Relaxed structures: YAu4Ag

One point defect at a time was put into YAu4Ag: Ag-on-Y antisite; Ag vacancy; Y-on-Au antisite. The perfect cell has 24 atoms. Its lattice was held, and the atoms relaxed.

A neutral Ag-on-Y antisite in YAu4Ag (F-43m), 24-atom cell, relaxed in PBEsol (VASP):
24
Lattice="0 7.6925 0 0 0 -7.6925 -7.6925 0 0" pbc="T T T"
Y -3.88 3.872 -7.672
Au -2.757 6.649 -6.909
Au -6.622 2.806 -6.769
Au -4.494 1.063 -6.616
Au -1.078 4.49 -6.631
Ag -1.753 1.748 -5.946
Ag -5.818 5.792 -5.801
Au -6.649 0.792 -4.93
Au -0.924 6.618 -4.888
Au -3.069 4.913 -4.801
Au -4.913 2.899 -4.629
Y -3.877 0.023 -3.818
Y -0.026 3.876 -3.822
Au -1.073 1.073 -3.204
Au -2.898 3.071 -2.785
Au -4.907 4.908 -2.792
Au -6.9 6.813 -2.772
Ag -5.795 1.893 -1.88
Ag -1.899 5.816 -1.906
Au -2.822 0.927 -1.079
Au -0.794 2.751 -1.046
Au -4.926 6.889 -0.876
Au -6.817 4.912 -0.805
Ag -7.687 7.678 -0.008

A neutral Ag vacancy in YAu4Ag (F-43m), 24-atom cell, relaxed in PBEsol (VASP):
{"group": "P-43m", "cell": {"a": 7.693}, "sites": [["Ag", "3c", 0, 0.5, 0.5], ["Au", "4e", 0.3744, 0.3744, 0.6256], ["Au", "12i", 0.1252, 0.1252, 0.6257], ["Y", "4e", 0.2506, 0.2506, 0.2506]]}

A neutral Y-on-Au antisite in YAu4Ag (F-43m), 24-atom cell, relaxed in PBEsol (VASP):
24
Lattice="0 7.6925 0 0 0 -7.6925 -7.6925 0 0" pbc="T T T"
Y -3.951 3.774 -7.652
Au -0.846 5.243 -6.854
Au -4.803 1.053 -6.763
Au -6.819 3.024 -6.7
Au -3.312 6.492 -6.328
Ag -1.829 1.471 -5.866
Ag -5.992 5.795 -5.827
Au -2.533 3.991 -5.171
Au -6.933 0.815 -5.022
Au -5.066 2.933 -4.683
Au -1.405 6.492 -4.392
Y -3.898 0.485 -3.815
Y -0.051 3.775 -3.752
Y -4.361 5.191 -3.337
Au -6.692 6.747 -3.032
Au -0.942 1.048 -2.899
Au -3.015 2.93 -2.635
Ag -5.786 2.064 -1.913
Ag -1.869 5.794 -1.707
Au -6.562 4.779 -1.135
Au -4.684 6.774 -1.032
Au -1 3.021 -0.884
Au -2.674 0.811 -0.762
Y -7.497 0.116 -0.204
